Relaxed structures from a DFT study of interstitial Co in ZrO2 (P42/nmc)

They can include metastable forms and reference structures, such as a clean host or a free molecule. Learned potentials proposed many of the starting structures, and made any amorphous part.

A periodic cell (CoO40Zr20, charge +6, atomic moments summing to 1 μB), relaxed in r2SCAN:
61
Lattice="3.6008 7.2017 -5.2272 3.6008 7.2017 5.2272 7.2017 -3.6008 -5.2272" pbc="T T T"
O 9.871 2.618 -8.176
O 8.055 4.429 -7.815
Zr 9.931 4.482 -7.018
Zr 6.225 4.506 -6.66
O 9.414 3.043 -5.561
O 9.362 5.915 -5.585
O 13.583 9.801 -5.581
O 6.453 2.751 -5.386
O 6.386 6.246 -5.421
O 8.178 0.815 -5.127
O 4.527 4.391 -5.137
O 11.537 7.985 -5.095
O 8.193 8.212 -5.116
Co 9.66 4.484 -4.367
Zr 8.22 -0.978 -3.994
O 7.918 4.478 -3.986
Zr 4.513 6.183 -4.026
Zr 7.98 6.542 -3.952
Zr 8.078 10.029 -4.019
Zr 8.002 2.42 -3.894
Zr 4.56 2.711 -3.908
Zr 11.877 6.309 -3.876
Zr 11.556 9.8 -3.905
O 9.89 3.105 -3.095
O 9.885 5.855 -3.112
O 6.384 -0.883 -2.932
O 2.776 2.792 -2.771
O 6.304 6.241 -2.757
O 6.389 9.87 -2.797
O 9.802 9.922 -2.771
O 6.294 2.693 -2.695
O 4.547 0.883 -2.492
O 4.455 4.527 -2.53
O 8.184 7.988 -2.451
O 11.595 8.021 -2.503
O 4.609 8.061 -2.531
O 8.183 0.919 -2.45
Zr 2.619 4.478 -1.392
Zr 6.405 8.055 -1.423
Zr 2.839 0.866 -1.297
Zr 6.312 1.022 -1.328
Zr 10.215 4.465 -1.274
Zr 6.036 4.601 -1.293
O 8.12 4.505 -1.249
Zr 9.91 8.198 -1.226
Zr 6.294 11.547 -1.243
O 9.974 6.308 -0.339
O 2.751 2.694 -0.219
O 6.287 2.816 -0.147
O 6.283 6.392 -0.128
O 6.226 9.787 -0.148
O 4.352 4.663 0.09
O 8.191 8.167 0.144
O 0.976 0.84 0.158
O 8.205 4.493 0.235
O 4.212 8.107 0.238
Zr 8.181 6.422 1.265
Zr 4.714 6.339 1.374
O 6.419 6.265 2.447
O 4.437 4.652 2.73
O 4.729 8.105 2.772

A periodic cell (CoO40Zr20, atomic moments summing to 1 μB), relaxed in r2SCAN:
61
Lattice="3.6008 7.2017 -5.2272 3.6008 7.2017 5.2272 7.2017 -3.6008 -5.2272" pbc="T T T"
O 9.904 2.717 -8.12
O 8.121 4.522 -7.607
Zr 9.946 4.486 -6.596
Zr 6.319 4.503 -6.542
O 6.286 2.688 -5.497
O 9.924 2.718 -5.519
O 6.289 6.318 -5.543
O 9.892 6.264 -5.492
O 13.472 9.858 -5.52
O 8.127 0.917 -5.012
O 4.539 4.498 -5.026
O 8.076 4.463 -5.021
O 11.623 8.107 -4.978
O 8.112 8.092 -4.899
Zr 8.088 -0.892 -3.976
Zr 8.163 6.208 -3.954
Zr 4.485 6.3 -3.995
Zr 8.173 9.97 -3.962
Zr 8.1 2.684 -3.94
Zr 4.51 2.75 -3.912
Zr 11.705 6.33 -3.915
Zr 11.724 9.902 -3.949
Co 6.357 8.1 -3.348
O 6.31 6.149 -2.964
O 6.321 10.052 -2.964
O 6.316 -0.911 -2.867
O 2.695 2.678 -2.894
O 6.307 2.716 -2.889
O 9.902 2.676 -2.905
O 9.917 6.285 -2.865
O 9.934 9.918 -2.881
O 8.079 0.923 -2.37
O 4.481 4.464 -2.389
O 8.118 4.473 -2.387
O 4.573 8.102 -2.367
O 11.71 8.094 -2.386
O 8.136 11.74 -2.396
O 4.52 0.905 -2.303
O 8.1 8.11 -2.272
Zr 2.701 0.897 -1.36
Zr 6.306 4.484 -1.373
Zr 6.31 11.721 -1.379
Zr 6.312 0.882 -1.293
Zr 2.7 4.5 -1.311
Zr 9.911 4.515 -1.307
Zr 9.912 8.12 -1.333
Zr 6.327 8.107 -1.014
O 2.671 2.68 -0.317
O 6.274 2.721 -0.28
O 9.857 6.35 -0.268
O 6.31 6.227 -0.237
O 6.277 9.988 -0.231
O 0.707 0.905 0.188
O 4.458 4.515 0.203
O 8.142 4.486 0.237
O 4.52 8.105 0.279
O 8.049 8.115 0.352
Zr 4.503 6.285 1.309
Zr 8.126 6.261 1.319
O 6.317 6.315 2.328
O 4.496 8.076 2.852

A periodic cell (CoO40Zr20, charge -1), relaxed in r2SCAN:
61
Lattice="3.6008 7.2017 -5.2272 3.6008 7.2017 5.2272 7.2017 -3.6008 -5.2272" pbc="T T T"
O 9.887 2.605 -8.114
O 8.138 4.533 -7.565
Zr 10.036 4.686 -6.602
Zr 6.397 4.524 -6.479
Co 12.008 6.463 -6.047
O 6.279 2.693 -5.477
O 9.964 2.862 -5.489
O 9.421 6.318 -5.524
O 6.316 6.38 -5.531
O 13.44 9.859 -5.473
O 4.614 4.561 -4.994
O 7.981 8.261 -5.017
O 7.896 4.508 -4.862
O 8.165 0.989 -4.84
O 11.405 8.104 -4.783
Zr 8.165 -0.878 -3.969
Zr 4.55 2.696 -3.956
Zr 8.038 6.444 -3.992
Zr 8.113 2.799 -3.875
Zr 4.493 6.333 -3.949
Zr 8.233 9.986 -3.929
Zr 11.715 9.955 -3.921
Zr 11.63 6.368 -3.646
O 2.729 2.613 -2.982
O 6.4 9.915 -3.025
O 6.328 -0.902 -2.938
O 6.346 2.59 -2.858
O 9.951 2.641 -2.895
O 6.305 6.215 -2.889
O 9.774 6.211 -2.822
O 9.964 9.896 -2.824
O 4.542 7.943 -2.508
O 8.268 11.748 -2.46
O 4.525 0.887 -2.393
O 4.497 4.415 -2.37
O 8.148 8.118 -2.447
O 8.093 4.34 -2.255
O 11.694 8.028 -2.217
O 8.195 0.708 -2.147
Zr 2.737 0.962 -1.373
Zr 6.326 8.147 -1.408
Zr 6.542 11.775 -1.404
Zr 6.311 0.896 -1.267
Zr 6.277 4.541 -1.332
Zr 9.89 4.521 -1.266
Zr 9.855 8.123 -1.27
Zr 2.723 4.634 -1.248
O 2.523 2.759 -0.402
O 6.734 9.932 -0.411
O 6.201 6.336 -0.286
O 10.002 6.324 -0.276
O 6.285 2.79 -0.233
O 0.848 0.88 0.206
O 4.415 4.559 0.23
O 8.169 8.043 0.217
O 4.531 8.361 0.152
O 8.137 4.558 0.284
Zr 4.528 6.42 1.23
Zr 8.118 6.341 1.337
O 6.312 6.399 2.3
O 4.463 8.084 2.833

A periodic cell (CoO40Zr20, charge +5), relaxed in r2SCAN:
61
Lattice="3.6008 7.2017 -5.2272 3.6008 7.2017 5.2272 7.2017 -3.6008 -5.2272" pbc="T T T"
O 9.94 2.763 -8.004
Zr 10.184 4.436 -6.545
Zr 6.007 4.545 -6.537
O 8.1 4.528 -6.475
O 6.261 2.711 -5.569
O 6.23 6.405 -5.601
O 9.909 2.654 -5.388
O 9.935 6.218 -5.399
O 13.43 9.961 -5.449
O 8.039 0.85 -5.075
O 4.44 4.56 -5.095
O 11.641 8.009 -5.114
O 8.275 8.224 -5.098
O 8.015 4.531 -4.985
Zr 8.046 2.594 -3.971
Zr 4.417 2.772 -4.014
Zr 11.751 6.2 -4.032
Zr 4.511 6.415 -4.032
Zr 8.075 -0.908 -3.924
Zr 8.267 6.424 -3.919
Zr 11.826 9.71 -3.947
Zr 7.96 9.923 -3.901
O 9.923 10.331 -3.098
O 6.352 6.387 -2.979
O 6.238 2.678 -2.94
O 2.649 2.744 -2.83
O 9.812 2.753 -2.812
O 10.024 6.301 -2.802
O 6.256 9.813 -2.806
O 6.34 -0.871 -2.721
O 4.429 4.548 -2.56
O 8.168 4.585 -2.558
O 4.438 0.875 -2.455
O 8.083 0.935 -2.492
O 4.578 8.082 -2.533
O 8.227 8.176 -2.504
O 7.887 11.712 -2.474
O 11.663 8.232 -2.441
Zr 6.29 4.528 -1.762
Zr 10.001 4.507 -1.436
Zr 2.656 4.56 -1.417
Zr 6.415 8.093 -1.391
Zr 6.308 0.832 -1.345
Zr 2.719 1.047 -1.274
Zr 6.182 11.738 -1.307
Zr 9.924 8.031 -1.246
O 6.788 3.059 -0.362
O 6.754 6.015 -0.361
O 2.765 2.795 -0.183
O 9.781 6.269 -0.197
O 6.275 9.905 -0.25
O 0.879 1.003 0.092
O 4.646 7.967 0.084
O 8.061 8.194 0.095
O 4.703 4.514 0.185
Co 6.5 4.525 0.849
O 8.305 4.53 1.258
Zr 4.319 6.27 1.343
Zr 8.21 6.549 1.31
O 6.311 5.92 2.131
O 4.582 7.979 2.723

A periodic cell (CoO40Zr20, charge +5, atomic moments summing to 2 μB), relaxed in r2SCAN:
61
Lattice="3.6008 7.2017 -5.2272 3.6008 7.2017 5.2272 7.2017 -3.6008 -5.2272" pbc="T T T"
O 9.899 2.805 -8.012
Zr 10.195 4.447 -6.535
Zr 6.011 4.532 -6.521
O 8.109 4.524 -6.479
O 6.202 6.397 -5.634
O 6.302 2.729 -5.513
O 13.438 9.95 -5.457
O 9.945 2.64 -5.387
O 9.937 6.247 -5.417
O 8.045 0.861 -5.085
O 4.437 4.551 -5.083
O 11.667 8.004 -5.114
O 8.236 8.205 -5.093
O 8.058 4.529 -4.994
Zr 8.031 2.597 -3.958
Zr 4.419 2.781 -3.992
Zr 11.754 6.213 -4.008
Zr 4.491 6.42 -4.037
Zr 11.812 9.675 -3.951
Zr 8.071 -0.89 -3.922
Zr 8.263 6.413 -3.918
Zr 7.97 9.889 -3.867
O 6.34 6.339 -3.045
O 9.932 10.163 -2.984
O 6.232 2.71 -2.92
O 6.322 -0.909 -2.752
O 2.667 2.724 -2.818
O 9.813 2.744 -2.81
O 10.015 6.294 -2.819
O 6.247 9.867 -2.812
O 4.45 0.866 -2.457
O 8.056 0.937 -2.488
O 4.415 4.579 -2.529
O 8.164 4.576 -2.533
O 4.6 8.072 -2.516
O 8.187 8.145 -2.498
O 11.696 8.168 -2.462
O 7.917 11.714 -2.469
Zr 6.282 4.566 -1.752
Zr 9.999 4.515 -1.415
Zr 2.646 4.556 -1.403
Zr 6.404 8.072 -1.36
Zr 6.296 0.849 -1.335
Zr 2.73 1.05 -1.264
Zr 9.925 8.095 -1.281
Zr 6.188 11.716 -1.322
O 6.718 2.985 -0.361
O 6.704 6.178 -0.446
O 2.794 2.811 -0.179
O 9.78 6.305 -0.233
O 6.281 9.894 -0.243
O 0.877 1.02 0.102
O 4.618 7.994 0.113
O 8.113 8.235 0.109
O 4.763 4.518 0.221
Co 6.502 4.486 0.864
O 8.281 4.522 1.056
Zr 8.216 6.573 1.267
Zr 4.317 6.299 1.354
O 6.343 5.911 2.12
O 4.582 7.978 2.739

A periodic cell (CoO96Zr48, charge +3), relaxed in r2SCAN:
145
Lattice="0 -7.2017 10.4544 7.2017 -10.8025 0 7.2017 10.8025 0" pbc="T T T"
O 4.601 -6.387 0.232
O 8.1 -6.175 0.192
O 4.49 -2.822 0.189
O 8.043 0.903 0.198
O 11.757 0.899 0.197
O 7.999 4.416 0.232
O 4.496 4.623 0.195
O 8.114 7.983 0.19
O 7.99 -2.616 0.263
O 11.811 -2.617 0.263
O 1.308 0.899 0.563
O 4.091 0.905 0.563
Zr 8.047 -7.905 1.215
Zr 0.843 -1.092 1.223
Zr 4.553 -1.093 1.215
Zr 4.559 2.895 1.225
Zr 4.51 -4.602 1.271
Zr 8.095 -4.399 1.286
Zr 11.706 -4.4 1.287
Zr 8.094 -0.858 1.323
Zr 11.702 -0.86 1.325
Zr 8.1 2.66 1.317
Zr 11.713 2.657 1.315
Zr 8.091 6.202 1.272
Co 2.699 0.905 1.869
O 9.9 -8.027 2.165
O 2.701 -0.966 2.168
O 6.338 -8.178 2.323
O 2.7 -4.556 2.32
O 6.296 -4.502 2.327
O 9.899 -0.871 2.344
O 6.259 -0.827 2.331
O 13.539 -0.834 2.333
O 6.269 2.63 2.325
O 9.904 2.662 2.319
O 6.305 6.299 2.328
O 9.9 -4.451 2.353
O 8.112 -6.313 2.821
O 0.914 -2.694 2.818
O 4.485 -2.693 2.818
O 11.724 0.898 2.85
O 4.489 4.489 2.823
O 4.516 -6.356 2.854
O 8.084 -2.651 2.855
O 11.715 -2.653 2.856
O 8.08 0.9 2.85
O 8.089 4.448 2.856
O 8.358 -9.908 3.022
O 4.243 0.91 3.022
Zr 6.348 -9.904 3.897
Zr 2.703 -6.335 3.89
Zr 6.324 -6.3 3.921
Zr 9.902 -6.23 3.907
Zr 2.698 -2.787 3.902
Zr 6.277 -2.706 3.915
Zr 9.899 -2.662 3.893
Zr 13.522 -2.704 3.915
Zr 6.254 0.897 3.897
Zr 9.902 0.902 3.886
Zr 6.281 4.501 3.922
Zr 2.7 0.879 4.41
O 6.37 -11.699 4.943
O 6.381 -8.112 4.931
O 2.699 -4.545 4.919
O 6.32 -4.501 4.929
O 9.9 -4.463 4.942
O 13.483 -4.5 4.929
O 6.236 -0.898 4.944
O 6.211 2.689 4.93
O 9.899 2.678 4.929
O 9.901 -8.003 5.03
O 2.699 -1.033 5.039
O 9.902 -0.867 4.951
O 4.567 -9.898 5.422
O 8.093 -6.259 5.446
O 11.707 -6.26 5.448
O 11.714 -2.668 5.449
O 8.032 0.905 5.423
O 4.532 -6.328 5.485
O 0.875 -2.757 5.453
O 4.524 -2.759 5.452
O 8.09 -2.667 5.45
O 8.063 4.476 5.487
O 8.127 -9.916 5.615
O 4.472 0.883 5.616
Zr 4.495 -8.129 6.512
Zr 8.091 -8.036 6.538
Zr 11.71 -8.04 6.541
Zr 0.896 -4.534 6.529
Zr 4.502 -4.538 6.53
Zr 8.107 -4.454 6.488
Zr 11.696 -4.456 6.487
Zr 8.098 -0.876 6.499
Zr 11.7 -0.877 6.5
Zr 8.108 2.675 6.512
Zr 8.078 -11.794 6.564
Zr 4.521 -0.996 6.561
O 2.7 -8.059 7.496
O 2.7 -4.535 7.498
O 6.324 -4.524 7.549
O 9.901 -4.492 7.546
O 13.477 -4.523 7.55
O 9.9 -0.912 7.535
O 6.28 -11.723 7.573
O 9.904 -11.68 7.592
O 6.3 -8.065 7.556
O 9.897 -8.13 7.593
O 6.318 -0.918 7.574
O 6.301 2.741 7.556
O 4.494 -9.897 8.031
O 8.142 -6.312 8.039
O 11.659 -6.315 8.039
O 8.106 0.907 8.032
O 8.101 -13.502 8.053
O 8.08 -9.903 8.146
O 4.499 -2.703 8.055
O 8.099 -2.716 8.074
O 11.699 -2.714 8.073
O 4.521 0.911 8.147
O 0.885 -6.283 8.185
O 4.514 -6.281 8.185
Zr 6.376 -6.297 9.044
Zr 13.426 -6.299 9.043
Zr 6.299 -13.494 9.112
Zr 2.699 -9.985 9.096
Zr 6.282 -9.909 9.116
Zr 9.901 -9.852 9.105
Zr 2.699 -6.296 9.141
Zr 9.901 -6.312 9.142
Zr 9.899 -2.76 9.083
Zr 6.299 -2.692 9.115
Zr 2.699 -2.607 9.122
Zr 6.319 0.895 9.118
O 2.709 -8.203 10.05
O 2.687 -4.395 10.057
O 6.486 -15.358 10.152
O 6.293 -11.704 10.154
O 9.902 -11.6 10.215
O 9.9 -8.078 10.22
O 6.109 -8.042 10.155
O 13.696 -8.043 10.155
O 6.107 -4.555 10.151
O 9.9 -4.524 10.185
O 9.9 -1.007 10.166
O 6.306 -0.902 10.156

A periodic cell (CoO96Zr48, charge +1, atomic moments summing to 2 μB), relaxed in r2SCAN:
145
Lattice="0 -7.2017 10.4544 7.2017 -10.8025 0 7.2017 10.8025 0" pbc="T T T"
O 8.095 -6.239 0.235
O 4.498 -2.764 0.232
O 4.503 4.559 0.237
O 8.098 8.034 0.232
O 4.533 -6.339 0.264
O 8.069 -2.668 0.284
O 11.736 -2.669 0.285
O 8.073 0.899 0.257
O 11.732 0.899 0.259
O 8.068 4.462 0.264
O 1.028 0.899 0.378
O 4.362 0.898 0.378
Zr 8.055 -7.988 1.273
Zr 4.508 -4.548 1.304
Zr 8.1 -4.458 1.314
Zr 11.706 -4.46 1.313
Zr 0.853 -1.018 1.271
Zr 4.549 -1.017 1.274
Zr 8.105 -0.883 1.326
Zr 11.703 -0.884 1.327
Zr 8.102 2.68 1.321
Zr 11.705 2.681 1.321
Zr 4.551 2.812 1.277
Zr 8.095 6.253 1.305
Co 2.699 0.901 1.721
O 9.902 -7.934 2.265
O 2.7 -4.517 2.334
O 6.301 -4.503 2.341
O 2.7 -1.067 2.265
O 9.903 2.678 2.34
O 6.303 6.297 2.342
O 6.308 -8.124 2.356
O 9.903 -4.492 2.356
O 6.294 -0.881 2.358
O 9.903 -0.884 2.355
O 13.511 -0.882 2.358
O 6.297 2.677 2.356
O 4.503 -6.32 2.881
O 8.082 -6.281 2.877
O 0.882 -2.729 2.867
O 4.52 -2.727 2.867
O 8.101 -2.687 2.887
O 11.704 -2.688 2.888
O 8.09 0.897 2.884
O 11.717 0.898 2.885
O 4.52 4.52 2.879
O 8.101 4.481 2.882
O 8.205 -9.904 2.967
O 4.399 0.901 2.966
Zr 6.338 -9.907 3.912
Zr 2.702 -6.314 3.919
Zr 6.301 -6.306 3.938
Zr 9.902 -6.276 3.902
Zr 2.7 -2.737 3.891
Zr 6.299 -2.704 3.934
Zr 9.903 -2.695 3.924
Zr 13.505 -2.704 3.934
Zr 6.269 0.897 3.912
Zr 9.904 0.896 3.917
Zr 6.304 4.496 3.938
Zr 2.701 0.894 4.221
O 2.7 -4.519 4.939
O 9.901 2.692 4.947
O 6.327 -11.698 4.966
O 6.331 -8.115 4.964
O 9.897 -8.043 5.014
O 6.305 -4.504 4.957
O 9.902 -4.489 4.96
O 13.498 -4.505 4.958
O 2.701 -0.973 5.012
O 6.273 -0.895 4.966
O 9.903 -0.897 4.962
O 6.269 2.687 4.965
O 4.511 -9.904 5.478
O 4.511 -6.314 5.5
O 8.086 -6.287 5.499
O 11.712 -6.289 5.498
O 0.884 -2.725 5.483
O 4.517 -2.724 5.485
O 8.094 -2.691 5.493
O 11.71 -2.693 5.493
O 8.09 0.898 5.477
O 8.089 4.488 5.499
O 8.128 -9.911 5.577
O 4.471 0.896 5.578
Zr 4.502 -8.118 6.53
Zr 0.896 -4.514 6.533
Zr 4.505 -4.515 6.533
Zr 8.102 -4.486 6.528
Zr 11.703 -4.49 6.528
Zr 8.103 -0.888 6.527
Zr 11.7 -0.89 6.525
Zr 8.104 2.686 6.53
Zr 8.091 -11.753 6.565
Zr 8.097 -8.071 6.563
Zr 11.714 -8.071 6.567
Zr 4.51 -0.949 6.563
O 2.701 -8.089 7.536
O 2.701 -4.515 7.534
O 6.29 -11.716 7.583
O 9.902 -11.695 7.595
O 6.298 -8.095 7.582
O 9.903 -8.102 7.604
O 6.309 -4.507 7.573
O 9.903 -4.521 7.571
O 13.496 -4.506 7.574
O 6.312 -0.912 7.583
O 9.902 -0.909 7.562
O 6.308 2.709 7.583
O 8.101 -13.499 8.09
O 4.5 -9.906 8.081
O 8.094 -9.908 8.147
O 0.892 -6.297 8.138
O 4.51 -6.297 8.139
O 8.103 -6.316 8.109
O 11.705 -6.314 8.112
O 4.502 -2.695 8.089
O 8.106 -2.714 8.108
O 11.697 -2.713 8.108
O 4.51 0.904 8.148
O 8.103 0.896 8.081
Zr 6.298 -13.498 9.138
Zr 2.701 -9.941 9.126
Zr 6.292 -9.911 9.143
Zr 2.701 -6.302 9.137
Zr 6.317 -6.305 9.13
Zr 13.492 -6.303 9.134
Zr 2.701 -2.662 9.141
Zr 6.303 -2.698 9.138
Zr 9.902 -2.726 9.139
Zr 6.312 0.89 9.144
Zr 9.903 -9.885 9.153
Zr 9.904 -6.309 9.157
O 2.691 -8.154 10.112
O 2.695 -4.453 10.115
O 6.369 -15.315 10.188
O 6.296 -11.705 10.18
O 9.903 -11.667 10.206
O 6.23 -8.092 10.192
O 9.903 -8.089 10.216
O 13.572 -8.093 10.192
O 6.23 -4.517 10.187
O 9.902 -4.517 10.196
O 6.301 -0.906 10.18
O 9.901 -0.945 10.178

A periodic cell (CoO96Zr48, charge -1), relaxed in r2SCAN:
145
Lattice="0 -7.2017 10.4544 7.2017 -10.8025 0 7.2017 10.8025 0" pbc="T T T"
O 4.517 -2.764 0.231
O 8.121 8.065 0.237
O 4.515 -6.323 0.258
O 8.1 -6.319 0.275
O 8.108 -2.709 0.278
O 11.69 -2.715 0.281
O 0.878 0.856 0.269
O 4.532 0.876 0.286
O 8.103 0.88 0.273
O 11.695 0.883 0.274
O 4.511 4.492 0.275
O 8.092 4.487 0.259
Co 2.697 0.506 0.929
Zr 8.172 -8.161 1.304
Zr 4.498 -4.543 1.292
Zr 8.097 -4.539 1.315
Zr 11.703 -4.535 1.325
Zr 0.777 -1.009 1.343
Zr 4.613 -1.016 1.312
Zr 8.119 -0.921 1.298
Zr 11.673 -0.921 1.295
Zr 4.426 2.656 1.318
Zr 8.078 2.689 1.311
Zr 11.724 2.686 1.318
Zr 8.104 6.27 1.288
O 6.314 -8.063 2.349
O 2.7 -4.459 2.32
O 6.279 -4.453 2.327
O 9.9 -4.465 2.338
O 2.701 -0.93 2.308
O 9.898 -0.877 2.345
O 6.289 2.742 2.347
O 9.9 2.745 2.31
O 6.321 6.347 2.329
O 9.894 -7.815 2.44
O 6.358 -0.866 2.389
O 13.43 -0.87 2.399
O 8.049 -9.875 2.907
O 4.497 -6.272 2.859
O 8.073 -6.167 2.926
O 0.872 -2.66 2.886
O 4.522 -2.659 2.878
O 8.106 -2.687 2.891
O 11.69 -2.692 2.895
O 4.54 0.952 2.914
O 8.112 0.958 2.878
O 11.684 0.96 2.878
O 8.104 4.533 2.857
O 4.525 4.618 2.925
Zr 2.695 0.922 3.822
Zr 6.269 -9.875 3.938
Zr 2.698 -6.279 3.904
Zr 6.292 -6.286 3.897
Zr 2.7 -2.658 3.911
Zr 6.318 -2.686 3.929
Zr 9.897 -2.697 3.921
Zr 13.475 -2.687 3.937
Zr 6.321 0.926 3.934
Zr 9.896 0.922 3.916
Zr 6.311 4.514 3.896
Zr 9.898 -6.29 3.957
O 2.7 -4.464 4.917
O 2.698 -0.855 4.938
O 9.902 -0.889 4.947
O 9.898 2.717 4.91
O 6.285 -11.689 4.971
O 6.273 -8.063 4.969
O 9.899 -8.115 4.988
O 6.292 -4.49 4.958
O 9.9 -4.454 4.985
O 13.507 -4.493 4.96
O 6.315 -0.888 4.966
O 6.327 2.737 4.968
O 4.497 -9.888 5.486
O 8.042 -9.883 5.511
O 4.47 -6.28 5.469
O 8.117 -6.291 5.518
O 11.681 -6.292 5.521
O 0.905 -2.674 5.487
O 4.493 -2.673 5.482
O 8.084 -2.687 5.5
O 11.721 -2.689 5.502
O 4.56 0.918 5.515
O 8.104 0.913 5.488
O 8.13 4.524 5.465
Zr 8.103 -11.677 6.523
Zr 4.524 -8.081 6.513
Zr 8.117 -8.101 6.538
Zr 11.688 -8.1 6.538
Zr 0.889 -4.483 6.504
Zr 4.52 -4.483 6.504
Zr 8.108 -4.483 6.536
Zr 11.702 -4.484 6.539
Zr 4.505 -0.876 6.525
Zr 8.099 -0.883 6.529
Zr 11.712 -0.881 6.529
Zr 8.084 2.723 6.509
O 2.701 -8.083 7.486
O 2.705 -4.505 7.518
O 6.306 -11.69 7.57
O 9.904 -11.686 7.553
O 6.312 -8.115 7.577
O 9.902 -8.088 7.59
O 6.307 -4.472 7.562
O 9.903 -4.5 7.577
O 13.502 -4.481 7.563
O 6.302 -0.884 7.566
O 9.905 -0.895 7.553
O 6.294 2.69 7.578
O 0.857 -6.298 8.05
O 8.106 -13.505 8.101
O 4.509 -9.907 8.084
O 8.113 -9.906 8.12
O 4.553 -6.295 8.053
O 8.099 -6.289 8.124
O 11.707 -6.292 8.126
O 4.503 -2.697 8.101
O 8.103 -2.691 8.109
O 11.706 -2.693 8.111
O 4.495 0.899 8.123
O 8.101 0.902 8.089
Zr 2.706 -6.287 8.981
Zr 2.706 -9.943 9.118
Zr 6.302 -9.94 9.132
Zr 13.497 -6.331 9.147
Zr 2.703 -2.688 9.14
Zr 9.903 -2.723 9.136
Zr 6.306 0.871 9.13
Zr 6.317 -13.537 9.153
Zr 9.903 -9.919 9.161
Zr 6.314 -6.325 9.151
Zr 9.903 -6.303 9.156
Zr 6.293 -2.726 9.153
O 2.759 -8.139 10.035
O 2.702 -4.463 10.129
O 6.292 -15.338 10.172
O 6.322 -11.73 10.17
O 9.901 -11.712 10.184
O 6.305 -8.136 10.198
O 9.902 -8.111 10.192
O 13.49 -8.138 10.206
O 6.328 -4.526 10.167
O 9.898 -4.51 10.169
O 6.301 -0.913 10.171
O 9.905 -0.934 10.168

A periodic cell (CoO96Zr48, atomic moments summing to 1.1 μB), relaxed in r2SCAN:
145
Lattice="0 -7.2017 10.4544 7.2017 -10.8025 0 7.2017 10.8025 0" pbc="T T T"
O 4.528 -2.729 0.244
O 8.112 8.096 0.248
O 4.486 -6.298 0.262
O 8.128 -6.322 0.273
O 8.131 -2.721 0.284
O 11.68 -2.722 0.286
O 0.74 0.883 0.33
O 4.684 0.896 0.342
O 8.11 0.888 0.272
O 11.702 0.889 0.271
O 4.494 4.487 0.272
O 8.131 4.511 0.263
Co 2.707 0.825 0.752
Zr 4.498 -4.523 1.294
Zr 8.1 -4.527 1.318
Zr 11.711 -4.524 1.323
Zr 0.804 -0.965 1.328
Zr 4.594 -0.975 1.304
Zr 8.122 -0.919 1.304
Zr 11.681 -0.919 1.301
Zr 8.104 2.702 1.298
Zr 11.709 2.698 1.302
Zr 8.114 6.29 1.292
Zr 8.113 -8.096 1.37
Zr 4.499 2.714 1.376
O 2.705 -0.749 2.218
O 9.905 -4.494 2.348
O 2.705 -4.441 2.335
O 6.278 -4.443 2.341
O 9.906 2.73 2.322
O 6.333 6.364 2.34
O 6.281 -8.074 2.374
O 9.905 -7.847 2.438
O 6.338 -0.876 2.376
O 9.904 -0.898 2.352
O 13.464 -0.879 2.382
O 6.333 2.736 2.374
O 8.089 -9.833 2.944
O 4.495 -6.264 2.863
O 8.061 -6.219 2.908
O 8.105 -2.692 2.892
O 11.702 -2.695 2.894
O 0.916 -2.613 2.884
O 4.49 -2.613 2.877
O 8.115 0.92 2.874
O 11.694 0.922 2.873
O 8.116 4.543 2.862
O 4.55 4.584 2.91
O 4.517 0.989 2.95
Zr 6.281 -9.883 3.934
Zr 2.703 -6.304 3.915
Zr 6.279 -6.288 3.918
Zr 9.906 -6.285 3.942
Zr 2.705 -2.712 3.93
Zr 6.308 -2.681 3.925
Zr 9.903 -2.693 3.919
Zr 13.498 -2.684 3.93
Zr 2.704 0.924 3.93
Zr 6.324 0.917 3.932
Zr 9.904 0.9 3.909
Zr 6.335 4.513 3.92
O 2.703 -4.486 4.933
O 2.703 -0.882 4.92
O 9.902 2.695 4.907
O 6.315 -11.688 4.967
O 6.291 -8.079 4.978
O 9.905 -8.09 5.001
O 6.28 -4.49 4.961
O 9.906 -4.457 4.982
O 13.531 -4.491 4.963
O 6.295 -0.887 4.964
O 9.908 -0.899 4.962
O 6.32 2.722 4.979
O 4.516 -9.903 5.482
O 8.102 -9.889 5.528
O 4.483 -6.293 5.474
O 8.115 -6.286 5.507
O 11.697 -6.287 5.508
O 0.913 -2.687 5.494
O 4.496 -2.686 5.491
O 8.079 -2.69 5.495
O 11.737 -2.691 5.496
O 4.508 0.913 5.53
O 8.097 0.897 5.483
O 8.127 4.51 5.473
Zr 8.113 -11.689 6.538
Zr 4.563 -8.105 6.502
Zr 8.129 -8.089 6.547
Zr 11.688 -8.09 6.548
Zr 0.872 -4.484 6.511
Zr 4.546 -4.484 6.509
Zr 8.121 -4.485 6.537
Zr 11.698 -4.487 6.537
Zr 4.505 -0.888 6.54
Zr 8.107 -0.898 6.535
Zr 11.714 -0.897 6.534
Zr 8.058 2.697 6.499
O 2.708 -8.074 7.463
O 2.71 -4.52 7.523
O 6.315 -11.701 7.574
O 9.909 -11.72 7.563
O 6.333 -8.128 7.582
O 9.908 -8.099 7.604
O 6.326 -4.468 7.569
O 9.909 -4.486 7.58
O 13.493 -4.476 7.57
O 6.303 -0.895 7.573
O 9.91 -0.882 7.562
O 6.284 2.679 7.583
O 8.118 -13.534 8.117
O 4.514 -9.892 8.088
O 8.123 -9.925 8.127
O 0.832 -6.304 8.052
O 4.589 -6.3 8.051
O 8.114 -6.294 8.116
O 11.702 -6.295 8.117
O 4.5 -2.725 8.117
O 8.115 -2.674 8.108
O 11.705 -2.677 8.108
O 4.496 0.88 8.128
O 8.107 0.918 8.092
Zr 2.712 -6.329 8.832
Zr 6.312 -13.519 9.14
Zr 2.711 -9.914 9.123
Zr 6.315 -9.931 9.134
Zr 6.307 -2.711 9.14
Zr 9.909 -2.706 9.15
Zr 6.303 0.88 9.133
Zr 9.909 -9.932 9.173
Zr 6.341 -6.309 9.185
Zr 9.908 -6.312 9.159
Zr 13.48 -6.312 9.18
Zr 2.707 -2.749 9.182
O 2.754 -8.093 10.055
O 6.257 -15.296 10.185
O 6.327 -11.726 10.185
O 9.906 -11.737 10.181
O 6.344 -8.141 10.193
O 9.909 -8.111 10.202
O 13.466 -8.14 10.198
O 2.709 -4.604 10.187
O 6.366 -4.488 10.182
O 9.906 -4.509 10.176
O 6.305 -0.911 10.185
O 9.909 -0.894 10.174
